Crystal record: YMn3Nb3Ge6 (P6mm)

The starting structure is that of TbMn6Sn6 (P6/mmm), with half of the Mn replaced by Nb and Tb replaced by Y and Sn replaced by Ge in one ordered arrangement.

We optimised the atoms and lattice with plane-wave PBEsol, keeping the symmetry. We then ran r2SCAN on the result. For comparison we relaxed it with the machine-learned potential MACE-MPA-0.

Computing times, on virtual CPUs of a shared Intel Xeon (Granite Rapids) server
Method | k-points | One run
PBEsol | 7×7×4 | 3.1 min on 2 CPUs
r2SCAN | 7×7×4 | 3.9 min on 2 CPUs
MACE-MPA-0 | n/a | under 1 s on 1 CPU
One run is the wall time to compute the 13-atom cell from scratch, at fixed geometry with those k-points, plus any analysis of its bands, orbitals and charges, which differs between methods.

The formation energy's elemental references include antiferromagnetic fcc Mn. The density of states is a broadened average over interpolated bands, and can be 20% or more from the value at the Fermi level itself. Bulk YMn3Nb3Ge6 was computed with parallel spins. At its relaxed geometry under PBEsol, the lower of two antiparallel starts ends about 20 meV per magnetic atom higher, and no other order was tried. The k-mesh alone can make changes of about 3% in the density of states, so its trend here is hardly resolved.

Hexagonal, P6mm (No. 183), with a = 5.381 Å, c = 8.339 Å
Mn 3c (0, 1/2, 0.749)
Ge 2b (1/3, 2/3, 0.982), 2b (1/3, 2/3, 0.522), 1a (0, 0, 0.652), 1a (0, 0, 0.344)
Y 1a (0, 0, 0.993)
Nb 3c (0, 1/2, 0.252)

Property | PBEsol | MACE-MPA-0 | r2SCAN
Formation energy (eV/atom) | −0.367 | −0.328 | n/a
Spin moment per atom (μB) | 0.45 | n/a | 0.54
Volume per atom (Å³) | 16.09 | 17.27 | n/a
Bulk modulus (GPa) | n/a | 130 | n/a
Density of states within 0.4 eV of E_F (states/eV per atom) | 0.50 | n/a | 0.49

It has no band gap in PBEsol, and the states at the Fermi level are mainly Nb d and Mn d.

At 0 K, MACE-MPA-0 finds no imaginary vibration in a supercell of 52 atoms.